Relaxed structures from a DFT study of interstitial Al in BN (P63/mmc)

They can include metastable forms and reference structures, such as a clean host or a free molecule. Learned potentials proposed many of the starting structures, and made any amorphous part.

A periodic cell (AlB100N100, charge +3), relaxed in r2SCAN+rVV10:
201
Lattice="12.5026 0 0 6.2513 10.8276 0 0 0 13.0573" pbc="T T T"
Al 0.001 -0.001 0.007
N 1.232 0.709 1.528
N 11.274 0.708 1.527
N 6.253 9.404 1.526
N 3.752 0.72 1.622
N 6.253 0.721 1.636
N 8.755 0.72 1.623
B 5.011 1.448 1.63
B 7.495 1.448 1.63
B 2.534 1.459 1.59
B 9.973 1.46 1.591
N 2.502 2.884 1.621
N 5.004 2.886 1.611
N 7.503 2.885 1.611
N 10.004 2.884 1.622
B 3.763 3.611 1.63
B 6.253 3.607 1.616
B 8.744 3.611 1.63
N 3.754 5.05 1.636
N 6.253 5.05 1.61
N 8.753 5.05 1.637
B 5.005 5.762 1.63
B 7.502 5.762 1.63
N 5.004 7.217 1.622
N 7.502 7.217 1.621
B 6.253 7.902 1.59
B 11.242 3.622 1.698
B 13.767 3.622 1.698
N 11.253 5.051 1.673
N 13.757 5.051 1.672
B 10.001 5.771 1.663
B 12.504 5.775 1.687
B 15.008 5.771 1.662
N 10.003 7.215 1.672
N 12.504 7.216 1.678
N 15.006 7.215 1.673
B 8.76 7.92 1.697
B 11.256 7.937 1.687
B 13.752 7.937 1.687
B 16.249 7.92 1.699
N 11.255 9.383 1.672
N 13.754 9.383 1.673
B 10.023 10.107 1.698
B 12.504 10.107 1.662
B 14.986 10.106 1.699
B 12.504 1.497 1.77
N 12.505 2.896 1.759
N 8.763 9.377 1.759
N 16.247 9.377 1.76
B 7.552 10.076 1.769
B 17.458 10.075 1.77
B 1.254 0.723 4.881
B 3.754 0.721 4.902
B 6.252 0.721 4.907
B 8.75 0.721 4.902
B 11.25 0.723 4.882
N 2.5 1.443 4.883
N 5.001 1.443 4.896
N 7.502 1.443 4.896
N 10.003 1.443 4.883
N 12.503 1.443 4.853
B 2.502 2.889 4.902
B 5.002 2.887 4.9
B 7.502 2.887 4.901
B 10.001 2.889 4.902
B 12.503 2.893 4.897
N 3.751 3.609 4.896
N 6.252 3.609 4.892
N 8.753 3.609 4.896
N 11.253 3.609 4.899
N 13.753 3.609 4.899
B 3.751 5.053 4.907
B 6.252 5.052 4.9
B 8.753 5.053 4.907
B 11.253 5.055 4.915
B 13.753 5.055 4.915
N 5.001 5.775 4.896
N 7.502 5.775 4.896
N 10.003 5.774 4.908
N 12.503 5.774 4.912
N 15.003 5.774 4.908
B 5 7.216 4.902
B 7.504 7.216 4.902
B 10.005 7.217 4.915
B 12.503 7.218 4.92
B 15.001 7.217 4.915
N 6.252 7.94 4.882
N 8.753 7.94 4.899
N 11.253 7.939 4.912
N 13.753 7.939 4.912
N 16.253 7.94 4.899
B 6.252 9.38 4.881
B 8.757 9.381 4.897
B 11.255 9.382 4.915
B 13.751 9.382 4.915
B 16.249 9.381 4.897
N 7.502 10.105 4.853
N 10.003 10.105 4.899
N 12.503 10.105 4.908
N 15.003 10.105 4.899
N 17.504 10.105 4.853
B 6.251 3.609 8.147
N 1.25 0.722 8.215
N 3.751 0.723 8.169
N 6.251 0.723 8.158
N 8.752 0.723 8.169
N 11.252 0.722 8.216
B 2.505 1.447 8.171
B 5.003 1.445 8.152
B 7.499 1.445 8.152
B 9.997 1.447 8.171
B 12.502 1.447 8.187
N 2.501 2.888 8.169
N 5.001 2.888 8.154
N 7.501 2.888 8.154
N 10.002 2.888 8.169
N 12.502 2.887 8.185
B 3.753 3.61 8.152
B 8.749 3.61 8.152
B 11.251 3.612 8.166
B 13.754 3.612 8.166
N 3.751 5.053 8.158
N 6.251 5.053 8.154
N 8.751 5.053 8.158
N 11.252 5.053 8.171
N 13.753 5.053 8.171
B 5.001 5.772 8.151
B 7.501 5.772 8.151
B 10.001 5.774 8.16
B 12.502 5.775 8.167
B 15.004 5.774 8.16
N 5.001 7.218 8.168
N 7.501 7.218 8.168
N 10.001 7.219 8.171
N 12.502 7.219 8.175
N 15.003 7.219 8.171
B 6.251 7.935 8.171
B 8.753 7.938 8.166
B 11.252 7.94 8.167
B 13.752 7.94 8.167
B 16.252 7.938 8.166
N 6.251 9.384 8.215
N 8.751 9.384 8.185
N 11.252 9.385 8.171
N 13.753 9.385 8.171
N 16.254 9.384 8.185
B 7.504 10.104 8.187
B 10.004 10.106 8.166
B 12.502 10.107 8.16
B 15 10.106 8.166
B 17.5 10.104 8.187
B 1.297 0.751 11.301
B 11.204 0.751 11.302
N 2.508 1.45 11.309
N 9.993 1.45 11.311
N 6.25 7.932 11.309
B 6.25 9.33 11.3
B 3.768 0.72 11.369
B 6.25 0.72 11.406
B 8.732 0.72 11.371
N 5.001 1.443 11.395
N 7.5 1.443 11.396
B 2.506 2.906 11.37
B 5.002 2.89 11.381
B 7.498 2.89 11.381
B 9.994 2.906 11.371
N 3.749 3.612 11.395
N 6.25 3.61 11.389
N 8.752 3.612 11.396
N 11.252 3.61 11.448
N 13.751 3.61 11.446
B 3.747 5.056 11.405
B 6.25 5.052 11.38
B 8.754 5.056 11.405
B 11.253 5.065 11.438
B 13.75 5.065 11.437
N 4.998 5.776 11.396
N 7.502 5.776 11.395
N 10.002 5.777 11.43
N 15.001 5.777 11.431
B 4.988 7.205 11.37
B 7.512 7.205 11.37
B 10.011 7.216 11.437
B 14.992 7.216 11.438
N 8.75 7.943 11.447
N 16.252 7.943 11.447
B 11.26 9.379 11.437
B 13.743 9.379 11.438
N 10 10.107 11.446
N 12.501 10.106 11.431
N 15.003 10.107 11.447
N 12.502 1.423 11.545
B 12.502 2.926 11.48
N 12.501 5.777 11.456
B 12.501 7.22 11.45
N 11.252 7.941 11.456
N 13.751 7.941 11.456
B 8.783 9.367 11.479
B 16.221 9.367 11.479
N 7.481 10.118 11.544
N 17.522 10.118 11.543

A periodic cell (AlB100N100, charge +1), relaxed in r2SCAN+rVV10:
201
Lattice="12.5026 0 0 6.2513 10.8276 0 0 0 13.0573" pbc="T T T"
Al 18.742 10.821 0
N 6.252 0.722 1.637
N 5.001 2.886 1.642
N 7.504 2.886 1.637
B 6.253 3.608 1.624
N 3.753 5.052 1.649
N 6.253 5.054 1.642
N 8.752 5.052 1.637
B 10.002 5.774 1.644
N 12.504 7.218 1.618
B 11.252 7.94 1.642
B 13.755 7.94 1.649
B 12.503 10.107 1.642
B 5.002 1.444 1.67
B 7.502 1.444 1.67
B 3.753 3.608 1.677
B 8.752 3.608 1.669
N 11.253 5.049 1.666
N 13.754 5.049 1.671
B 5.003 5.774 1.677
B 7.502 5.774 1.672
B 12.504 5.774 1.651
B 15.006 5.774 1.658
N 10 7.22 1.661
N 15.007 7.22 1.67
N 11.25 9.385 1.658
N 13.757 9.386 1.665
N 3.748 0.722 1.768
N 8.756 0.722 1.772
N 2.5 2.884 1.776
N 10.004 2.884 1.771
B 11.251 3.612 1.783
B 13.756 3.612 1.788
N 5.004 7.221 1.777
N 7.501 7.221 1.772
B 8.754 7.937 1.778
B 16.253 7.937 1.788
B 10.006 10.106 1.775
B 15 10.106 1.784
B 2.513 1.449 1.894
B 9.992 1.45 1.896
N 12.504 2.889 1.911
B 6.253 7.927 1.899
N 8.755 9.383 1.904
N 16.252 9.383 1.914
N 1.258 0.725 2.121
N 11.246 0.726 2.126
B 12.503 1.469 2.129
N 6.252 9.376 2.126
B 7.525 10.092 2.125
B 17.482 10.092 2.133
B 6.25 0.722 4.921
N 5 1.444 4.928
N 7.5 1.444 4.928
B 5.001 2.888 4.924
B 7.5 2.888 4.923
N 3.75 3.609 4.931
N 6.25 3.609 4.91
N 8.751 3.609 4.927
B 3.751 5.053 4.926
B 6.25 5.052 4.922
B 8.751 5.052 4.921
B 11.252 5.054 4.926
B 13.753 5.053 4.929
N 5.001 5.775 4.929
N 7.501 5.774 4.928
N 10.001 5.774 4.915
N 12.502 5.774 4.913
N 15.003 5.774 4.92
B 10.002 7.217 4.924
B 12.502 7.218 4.905
B 15.002 7.217 4.927
N 11.252 7.939 4.909
N 13.752 7.939 4.911
B 11.253 9.383 4.923
B 13.751 9.383 4.925
N 12.502 10.106 4.914
B 1.252 0.723 5.026
B 3.752 0.722 4.963
B 8.749 0.722 4.965
B 11.249 0.723 5.025
N 2.501 1.444 4.992
N 10 1.444 4.993
N 12.501 1.444 5.025
B 2.501 2.888 4.966
B 10 2.889 4.963
B 12.502 2.89 4.989
N 11.251 3.609 4.961
N 13.753 3.609 4.961
B 5 7.217 4.962
B 7.501 7.216 4.964
N 6.25 7.939 4.991
N 8.751 7.939 4.96
N 16.252 7.939 4.957
B 6.25 9.381 5.024
B 8.754 9.382 4.984
B 16.249 9.382 4.986
N 7.502 10.104 5.024
N 10.002 10.105 4.957
N 15.001 10.106 4.961
N 17.501 10.105 5.023
N 1.252 0.723 8.036
N 11.252 0.723 8.033
B 12.503 1.446 8.034
N 6.252 9.383 8.032
B 7.505 10.104 8.034
B 17.502 10.105 8.03
N 3.752 0.722 8.098
N 6.252 0.722 8.144
N 8.751 0.722 8.1
B 2.504 1.445 8.073
B 5.002 1.444 8.134
B 7.501 1.445 8.135
B 9.999 1.446 8.073
N 2.501 2.888 8.102
N 5.001 2.888 8.148
N 7.502 2.888 8.149
N 10.002 2.889 8.097
N 12.503 2.889 8.068
B 3.752 3.61 8.132
B 8.751 3.61 8.133
B 11.252 3.612 8.094
B 13.754 3.611 8.097
N 3.751 5.053 8.138
N 6.251 5.053 8.145
N 8.753 5.054 8.142
N 11.253 5.053 8.13
N 13.753 5.053 8.129
B 5.001 5.774 8.128
B 7.502 5.774 8.132
B 10.003 5.775 8.136
B 12.503 5.776 8.136
B 15.003 5.775 8.132
N 5.001 7.218 8.095
N 7.503 7.218 8.097
N 10.003 7.219 8.131
N 12.503 7.218 8.148
N 15.004 7.218 8.125
B 6.252 7.937 8.068
B 8.753 7.939 8.095
B 11.254 7.94 8.135
B 13.753 7.94 8.133
B 16.253 7.939 8.091
N 8.754 9.383 8.066
N 11.253 9.384 8.13
N 13.754 9.384 8.129
N 16.253 9.384 8.063
B 10.005 10.105 8.094
B 12.504 10.105 8.136
B 15.002 10.105 8.093
B 6.251 3.61 8.152
B 1.272 0.735 10.932
B 11.229 0.736 10.929
N 12.502 1.452 10.935
B 6.251 9.358 10.925
N 7.507 10.102 10.935
N 17.496 10.102 10.929
N 9.999 1.445 11.15
N 6.25 7.938 11.142
N 2.501 1.445 11.151
B 12.501 2.901 11.163
B 8.762 9.378 11.165
B 16.241 9.378 11.156
B 3.753 0.722 11.279
B 8.748 0.722 11.278
B 2.501 2.891 11.275
B 9.999 2.891 11.278
N 11.253 3.607 11.287
N 13.749 3.607 11.285
B 4.998 7.216 11.266
B 7.503 7.216 11.274
N 8.749 7.944 11.288
N 16.253 7.944 11.277
N 9.997 10.106 11.29
N 15.006 10.106 11.284
B 6.25 0.721 11.415
N 4.997 1.442 11.395
N 7.504 1.442 11.397
B 4.999 2.887 11.41
B 7.501 2.887 11.415
N 3.746 3.608 11.391
N 6.25 3.61 11.44
N 8.754 3.608 11.396
B 3.748 5.054 11.4
B 6.25 5.054 11.406
B 8.752 5.054 11.414
B 11.252 5.054 11.387
B 13.75 5.054 11.383
N 5 5.779 11.385
N 7.5 5.779 11.391
N 10.001 5.776 11.421
N 12.501 5.774 11.417
N 15.001 5.776 11.408
B 10.002 7.219 11.389
B 12.501 7.219 11.434
B 15.001 7.22 11.378
N 11.249 7.942 11.421
N 13.753 7.942 11.414
B 11.251 9.384 11.389
B 13.752 9.384 11.385
N 12.502 10.105 11.42

A periodic cell (AlB100N100, charge -1), relaxed in r2SCAN+rVV10:
201
Lattice="12.5026 0 0 6.2513 10.8276 0 0 0 13.0573" pbc="T T T"
N 4.993 2.877 1.514
N 7.5 2.877 1.523
B 3.746 3.6 1.535
B 6.246 3.602 1.538
B 8.746 3.6 1.545
N 3.743 5.042 1.524
N 6.246 5.044 1.504
N 8.749 5.043 1.542
B 4.997 5.764 1.54
B 7.494 5.764 1.539
N 4.996 7.212 1.532
N 7.497 7.212 1.542
B 6.246 7.931 1.55
N 1.244 0.713 1.616
N 3.745 0.713 1.59
N 6.246 0.713 1.581
N 8.747 0.713 1.594
N 11.248 0.713 1.616
B 2.494 1.435 1.596
B 4.995 1.437 1.562
B 7.497 1.437 1.565
B 9.997 1.435 1.599
B 12.497 1.435 1.619
N 2.494 2.877 1.575
N 9.999 2.877 1.585
N 12.497 2.878 1.616
B 11.247 3.6 1.604
B 13.748 3.599 1.598
N 11.248 5.043 1.604
N 13.748 5.043 1.597
B 9.996 5.765 1.581
B 12.498 5.765 1.613
B 15 5.764 1.573
N 9.997 7.21 1.597
N 12.498 7.209 1.625
N 14.998 7.209 1.591
B 8.745 7.931 1.58
B 11.246 7.931 1.62
B 13.749 7.93 1.617
B 16.25 7.93 1.575
N 6.246 9.377 1.588
N 8.746 9.376 1.602
N 11.247 9.376 1.623
N 13.748 9.375 1.619
N 16.249 9.375 1.596
B 7.496 10.097 1.604
B 9.996 10.098 1.61
B 12.497 10.098 1.613
B 14.999 10.097 1.606
B 17.499 10.097 1.601
N 6.245 3.558 4.314
N 4.954 5.804 4.371
N 7.53 5.798 4.372
B 7.487 2.884 4.531
B 8.771 5.077 4.532
B 7.523 7.231 4.55
B 5.012 2.881 4.552
N 8.748 3.624 4.638
B 6.21 5.027 4.646
B 3.747 5.075 4.582
B 4.99 7.217 4.574
N 5.004 1.442 4.73
N 7.51 1.446 4.713
N 3.759 3.619 4.665
N 10.02 5.79 4.685
N 6.259 7.94 4.665
N 8.767 7.956 4.7
N 16.255 7.955 4.744
B 3.759 0.731 4.839
B 6.258 0.729 4.774
B 8.757 0.734 4.83
B 2.518 2.904 4.817
B 9.998 2.905 4.799
B 11.259 5.067 4.818
B 13.759 5.065 4.849
N 14.999 5.788 4.755
B 10.014 7.232 4.754
B 15.008 7.23 4.797
B 6.259 9.381 4.815
B 8.761 9.392 4.827
B 16.262 9.392 4.845
B 1.26 0.731 4.9
B 11.26 0.733 4.898
N 2.509 1.455 4.869
N 10.008 1.459 4.861
N 12.51 1.455 4.918
B 12.509 2.901 4.898
N 11.254 3.622 4.858
N 13.761 3.62 4.874
N 12.508 5.787 4.885
B 12.511 7.23 4.888
N 11.261 7.951 4.875
N 13.76 7.952 4.89
B 11.261 9.395 4.885
B 13.762 9.396 4.889
N 7.508 10.111 4.867
N 10.01 10.114 4.882
N 12.511 10.116 4.881
N 15.012 10.118 4.886
N 17.514 10.114 4.873
Al 6.918 5.35 6.534
N 1.244 0.714 8.176
N 3.745 0.716 8.187
N 6.248 0.72 8.214
N 8.745 0.718 8.207
N 11.246 0.713 8.178
B 2.495 1.435 8.179
B 9.997 1.438 8.234
B 12.496 1.435 8.174
N 2.495 2.879 8.191
N 12.498 2.878 8.181
B 13.748 3.6 8.178
N 13.75 5.043 8.179
B 12.499 5.765 8.224
B 15 5.763 8.237
N 12.498 7.21 8.197
N 15.003 7.208 8.198
B 13.749 7.929 8.166
B 16.26 7.925 8.25
N 11.247 9.375 8.199
N 13.748 9.376 8.15
N 16.25 9.372 8.193
B 9.996 10.099 8.223
B 12.496 10.1 8.172
B 14.998 10.098 8.168
B 17.5 10.096 8.221
B 4.993 1.438 8.252
B 7.497 1.45 8.27
N 10.004 2.875 8.35
B 3.741 3.598 8.313
B 11.251 3.6 8.288
N 11.26 5.042 8.333
B 11.238 7.926 8.252
N 6.245 9.383 8.323
N 8.751 9.387 8.317
B 7.498 10.099 8.271
N 4.987 2.873 8.383
N 7.499 2.892 8.431
N 3.738 5.041 8.366
B 7.553 5.79 8.422
N 5.006 7.206 8.401
N 9.997 7.209 8.405
B 6.23 3.598 8.537
B 8.77 3.613 8.534
B 4.987 5.755 8.517
B 10.01 5.755 8.514
B 6.267 7.942 8.494
B 8.743 7.947 8.489
N 6.224 5.033 8.696
N 7.508 7.266 8.7
N 8.807 5.026 8.752
B 1.257 0.733 11.45
N 2.507 1.455 11.441
N 12.509 1.456 11.447
B 2.508 2.9 11.447
N 13.759 3.622 11.445
B 3.758 0.733 11.454
B 6.259 0.734 11.466
B 8.758 0.734 11.472
B 11.258 0.734 11.46
N 5.008 1.455 11.466
N 7.508 1.454 11.486
N 10.008 1.456 11.475
B 5.009 2.9 11.489
B 7.508 2.9 11.527
B 10.007 2.901 11.503
B 12.508 2.901 11.455
N 3.757 3.621 11.471
N 6.258 3.619 11.53
N 8.758 3.618 11.548
N 11.259 3.622 11.487
B 3.758 5.066 11.488
B 6.26 5.067 11.53
B 8.757 5.067 11.532
B 11.258 5.067 11.505
B 13.759 5.066 11.46
N 5.005 5.788 11.525
N 12.509 5.788 11.477
N 15.009 5.787 11.465
B 5.008 7.231 11.517
B 7.508 7.228 11.528
B 10.009 7.231 11.535
B 12.509 7.231 11.475
B 15.01 7.231 11.465
N 6.255 7.954 11.534
N 8.761 7.954 11.546
N 11.261 7.953 11.495
N 13.759 7.953 11.453
N 16.258 7.953 11.479
B 6.258 9.394 11.491
B 8.759 9.394 11.496
B 11.26 9.395 11.47
B 13.76 9.396 11.45
B 16.259 9.396 11.466
N 7.508 10.117 11.477
N 10.009 10.117 11.47
N 12.51 10.117 11.451
N 15.009 10.118 11.451
N 17.509 10.118 11.469
N 7.508 5.787 11.565
N 10.012 5.789 11.555

A periodic cell (AlB100N100, charge -2, net moment 1 μB), relaxed in r2SCAN+rVV10:
201
Lattice="12.5026 0 0 6.2513 10.8276 0 0 0 13.0573" pbc="T T T"
N 11.261 0.715 1.645
N 1.258 0.716 1.654
N 3.76 0.716 1.691
N 6.259 0.718 1.706
N 8.76 0.716 1.676
B 2.51 1.437 1.675
B 5.01 1.437 1.688
B 7.509 1.436 1.682
B 10.009 1.437 1.665
B 12.51 1.439 1.657
N 2.509 2.88 1.691
N 5.01 2.881 1.671
N 7.509 2.881 1.67
N 10.01 2.881 1.688
N 12.511 2.881 1.695
B 3.759 3.603 1.689
B 6.259 3.602 1.67
B 8.76 3.603 1.692
B 11.26 3.605 1.717
B 13.761 3.606 1.717
N 3.76 5.045 1.709
N 6.26 5.046 1.674
N 8.758 5.045 1.724
B 5.008 5.767 1.687
B 7.51 5.768 1.697
B 12.51 5.771 1.748
B 15.01 5.769 1.747
N 5.009 7.211 1.683
N 7.509 7.211 1.699
B 6.259 7.932 1.673
B 8.762 7.931 1.728
B 11.262 7.932 1.749
B 13.758 7.932 1.74
B 16.258 7.932 1.703
N 6.261 9.377 1.651
N 8.76 9.376 1.703
N 13.761 9.38 1.748
N 16.262 9.377 1.678
B 7.512 10.098 1.663
B 10.013 10.097 1.718
B 12.511 10.098 1.741
B 15.008 10.097 1.699
B 17.51 10.097 1.651
N 11.257 5.044 1.776
N 13.764 5.044 1.765
B 10.011 5.768 1.764
N 10.007 7.209 1.78
N 12.51 7.211 1.785
N 15.014 7.21 1.751
N 11.26 9.38 1.764
B 3.742 0.727 4.847
B 6.242 0.726 4.831
B 8.745 0.726 4.832
N 7.494 1.45 4.845
N 4.992 1.452 4.846
B 13.744 5.062 4.846
N 12.494 5.778 4.828
N 14.996 5.78 4.836
B 12.496 7.227 4.849
B 14.992 7.228 4.845
N 11.242 7.948 4.824
N 13.746 7.947 4.807
N 16.247 7.949 4.817
B 11.245 9.389 4.827
B 13.746 9.389 4.833
B 16.244 9.391 4.816
N 9.991 10.114 4.824
N 12.493 10.115 4.793
N 15 10.115 4.787
N 17.498 10.114 4.841
B 1.243 0.729 4.876
B 11.245 0.728 4.861
N 12.495 1.449 4.877
N 2.492 1.451 4.87
N 9.995 1.451 4.856
B 2.49 2.894 4.875
B 4.992 2.893 4.879
B 7.493 2.892 4.886
B 9.995 2.894 4.88
B 12.495 2.894 4.873
N 3.742 3.615 4.878
N 6.243 3.616 4.897
N 8.743 3.616 4.896
N 11.244 3.614 4.87
N 13.744 3.614 4.862
B 3.74 5.061 4.871
B 6.241 5.061 4.903
B 8.745 5.061 4.901
B 11.247 5.061 4.863
N 4.992 5.782 4.88
N 7.492 5.782 4.907
N 9.994 5.781 4.877
B 4.99 7.228 4.862
B 7.495 7.227 4.891
B 9.998 7.228 4.869
N 6.244 7.948 4.874
N 8.742 7.948 4.871
B 6.243 9.392 4.867
B 8.744 9.392 4.858
N 7.492 10.114 4.872
N 12.498 7.188 7.616
N 13.777 9.441 7.584
B 12.524 10.124 7.73
B 12.504 5.771 7.823
N 15.059 7.201 7.753
N 11.257 9.414 7.752
B 14.999 10.116 7.835
N 6.258 0.737 7.931
N 13.769 5.045 7.916
B 15.026 5.785 7.897
N 9.986 7.207 7.941
B 11.264 7.939 7.921
B 16.265 7.925 7.919
N 8.763 0.733 7.996
B 7.509 1.445 8.029
N 11.249 5.04 7.955
B 10.002 5.774 8.008
B 13.792 7.977 8.002
N 16.259 9.383 7.968
B 10.025 10.105 7.962
N 3.757 0.726 8.062
N 11.259 0.719 8.133
B 2.509 1.442 8.132
B 5.01 1.443 8.055
B 10.007 1.442 8.106
N 2.508 2.886 8.128
N 5.008 2.886 8.147
N 7.508 2.886 8.148
N 10.008 2.885 8.144
N 12.51 2.886 8.114
B 3.758 3.609 8.121
B 8.758 3.607 8.148
B 11.257 3.612 8.081
B 13.762 3.618 8.064
N 3.765 5.046 8.053
N 8.755 5.047 8.128
B 5.009 5.771 8.105
N 5.019 7.212 8.066
N 7.507 7.213 8.141
B 6.26 7.934 8.127
B 8.762 7.93 8.056
N 6.259 9.38 8.14
N 8.764 9.381 8.077
B 7.515 10.098 8.14
B 17.5 10.096 8.096
N 1.258 0.718 8.157
B 12.509 1.442 8.152
B 6.258 3.606 8.164
N 6.259 5.048 8.18
B 7.509 5.77 8.158
Al 12.71 7.626 9.677
B 1.244 0.725 11.438
B 11.243 0.724 11.436
N 2.494 1.447 11.45
N 9.992 1.445 11.446
N 12.495 1.445 11.442
B 4.992 2.891 11.447
B 7.494 2.89 11.447
N 6.243 3.615 11.432
B 6.242 5.062 11.443
N 6.24 7.946 11.449
B 6.242 9.389 11.437
N 7.494 10.11 11.447
N 17.494 10.109 11.443
B 3.744 0.721 11.507
B 8.742 0.719 11.506
N 4.994 1.446 11.489
N 7.492 1.445 11.487
B 2.491 2.892 11.495
B 9.996 2.89 11.492
B 12.495 2.888 11.545
N 3.741 3.617 11.474
N 8.745 3.615 11.476
B 3.727 5.066 11.528
B 8.757 5.065 11.534
N 4.988 5.781 11.472
N 7.496 5.781 11.479
B 4.986 7.226 11.494
B 7.494 7.227 11.498
B 16.242 9.388 11.548
B 6.243 0.71 11.559
N 11.241 3.6 11.599
N 13.746 3.602 11.603
N 8.736 7.946 11.609
N 16.246 7.946 11.601
B 8.744 9.388 11.555
N 9.989 10.113 11.624
N 14.998 10.113 11.62
N 9.998 5.78 11.696
N 14.985 5.781 11.684
B 12.468 7.183 11.698
N 12.491 10.107 11.735
B 11.255 5.041 11.787
B 13.728 5.044 11.783
B 9.992 7.236 11.793
B 14.988 7.236 11.761
B 11.228 9.373 11.807
B 13.754 9.375 11.78
N 12.489 5.711 12.02
N 11.197 7.96 12.036
N 13.766 7.954 11.986

A periodic cell (AlB100N100, net moment 1 μB), relaxed in r2SCAN+rVV10:
201
Lattice="12.5026 0 0 6.2513 10.8276 0 0 0 13.0573" pbc="T T T"
N 8.764 0.727 1.638
B 7.514 1.449 1.633
N 7.515 2.893 1.623
N 10.016 2.893 1.636
B 6.264 3.614 1.639
B 8.765 3.615 1.627
N 6.265 5.058 1.648
N 8.766 5.058 1.648
N 11.266 5.058 1.647
B 12.517 5.779 1.645
B 15.016 5.779 1.647
N 12.517 7.222 1.649
N 15.016 7.223 1.64
B 13.766 7.945 1.642
N 13.765 9.389 1.643
B 15.015 10.11 1.648
N 3.765 0.726 1.722
N 6.265 0.727 1.659
N 11.264 0.726 1.699
B 2.513 1.448 1.724
B 5.013 1.448 1.679
B 10.015 1.449 1.659
B 12.517 1.449 1.708
N 2.515 2.893 1.706
N 5.015 2.892 1.662
N 12.516 2.893 1.687
B 3.764 3.614 1.672
B 11.267 3.614 1.652
B 13.767 3.614 1.684
N 3.764 5.058 1.653
N 13.767 5.058 1.651
B 5.014 5.779 1.658
B 7.515 5.779 1.663
B 10.017 5.778 1.657
N 5.014 7.222 1.678
N 7.515 7.222 1.71
N 10.018 7.22 1.699
B 6.264 7.944 1.715
B 8.767 7.943 1.717
B 11.266 7.943 1.686
B 16.266 7.944 1.664
N 6.263 9.387 1.741
N 11.267 9.386 1.701
N 16.265 9.388 1.677
B 7.516 10.111 1.747
B 10.016 10.109 1.725
B 12.515 10.11 1.667
B 17.516 10.11 1.708
N 1.263 0.727 1.752
N 8.767 9.386 1.753
B 1.234 0.72 4.74
N 2.486 1.442 4.748
B 8.739 9.38 4.736
N 7.485 10.102 4.721
N 9.99 10.104 4.745
B 3.736 0.72 4.761
B 6.237 0.72 4.839
B 11.236 0.719 4.79
N 4.987 1.442 4.814
N 9.986 1.44 4.84
N 12.484 1.441 4.759
B 2.484 2.884 4.805
B 4.985 2.885 4.843
B 12.486 2.884 4.808
N 3.734 3.606 4.843
N 11.236 3.606 4.848
N 13.736 3.606 4.829
N 7.485 5.771 4.832
N 9.986 5.771 4.843
B 4.985 7.214 4.835
B 7.487 7.214 4.786
B 9.987 7.215 4.81
N 6.235 7.935 4.784
N 8.737 7.935 4.755
N 11.237 7.937 4.829
B 6.234 9.38 4.757
B 11.238 9.381 4.803
B 16.237 9.38 4.834
N 12.488 10.104 4.837
N 17.486 10.102 4.786
B 8.736 0.72 4.863
N 7.486 1.442 4.872
B 7.485 2.885 4.874
B 9.986 2.884 4.856
N 6.235 3.606 4.87
N 8.736 3.606 4.874
B 3.735 5.049 4.866
B 6.236 5.049 4.855
B 8.735 5.049 4.852
B 11.236 5.049 4.864
B 13.737 5.049 4.87
N 4.985 5.771 4.859
N 12.486 5.771 4.878
N 14.987 5.771 4.883
B 12.487 7.215 4.87
B 14.987 7.215 4.882
N 13.737 7.937 4.885
N 16.238 7.936 4.857
B 13.737 9.381 4.869
N 14.987 10.103 4.865
N 8.781 9.374 7.534
N 1.259 0.745 7.55
B 7.514 10.108 7.551
N 6.259 9.386 7.709
B 10.022 10.104 7.75
N 3.761 0.725 7.826
B 2.512 1.458 7.754
B 12.516 1.454 7.816
B 8.77 7.943 7.806
N 11.271 0.728 7.932
N 7.518 7.227 7.917
B 6.265 7.945 7.887
B 17.516 10.112 7.894
B 5.009 1.446 8.018
N 2.513 2.888 7.959
N 12.518 2.889 7.994
B 13.766 3.613 8.03
N 10.013 7.227 7.99
B 11.264 7.946 8.031
N 11.262 9.39 7.961
N 6.26 0.726 8.099
N 8.768 0.728 8.139
B 7.514 1.448 8.145
B 10.02 1.448 8.08
N 5.011 2.888 8.095
N 10.018 2.891 8.129
B 3.762 3.611 8.073
B 6.263 3.613 8.144
B 11.269 3.612 8.101
N 3.765 5.056 8.141
N 6.266 5.06 8.126
N 8.765 5.06 8.12
N 11.265 5.058 8.144
N 13.767 5.055 8.135
B 5.016 5.782 8.116
B 7.517 5.784 8.068
B 10.015 5.784 8.1
B 15.017 5.779 8.148
N 5.02 7.228 8.053
N 12.514 7.226 8.138
B 16.27 7.948 8.09
N 13.765 9.391 8.144
N 16.273 9.393 8.06
B 12.512 10.11 8.078
B 15.018 10.112 8.126
N 7.515 2.892 8.162
B 8.766 3.614 8.156
B 12.516 5.78 8.15
N 15.019 7.226 8.158
B 13.766 7.946 8.153
Al 7.919 10.334 9.949
B 8.735 0.717 11.438
N 7.483 1.436 11.415
B 7.484 2.881 11.411
B 9.985 2.883 11.446
N 6.234 3.603 11.426
N 8.734 3.603 11.403
B 3.736 5.049 11.449
B 11.236 5.047 11.442
B 13.737 5.045 11.446
N 12.487 5.77 11.421
N 14.988 5.771 11.423
B 12.484 7.214 11.442
B 14.989 7.214 11.418
N 13.737 7.936 11.409
B 13.737 9.379 11.431
N 14.99 10.1 11.436
B 6.234 0.715 11.492
N 9.982 1.439 11.484
B 4.985 2.883 11.507
N 3.737 3.607 11.514
N 11.233 3.606 11.462
N 13.737 3.604 11.539
B 6.235 5.046 11.454
B 8.736 5.045 11.461
N 4.987 5.772 11.454
N 7.485 5.766 11.506
N 9.986 5.766 11.473
B 4.988 7.213 11.527
N 11.234 7.935 11.536
N 16.242 7.938 11.471
B 16.241 9.381 11.512
N 12.485 10.099 11.491
B 11.23 0.731 11.65
N 4.986 1.439 11.584
B 2.489 2.887 11.632
B 12.478 2.887 11.592
B 9.987 7.202 11.609
B 11.238 9.379 11.615
B 7.492 7.198 11.68
N 6.238 7.932 11.689
N 17.49 10.103 11.665
B 1.216 0.74 11.795
B 3.745 0.727 11.774
N 2.5 1.46 11.84
N 12.458 1.463 11.774
N 8.743 7.896 11.81
B 6.217 9.366 11.838
N 10.001 10.102 11.822
B 8.745 9.344 11.857
N 7.478 10.093 12.025
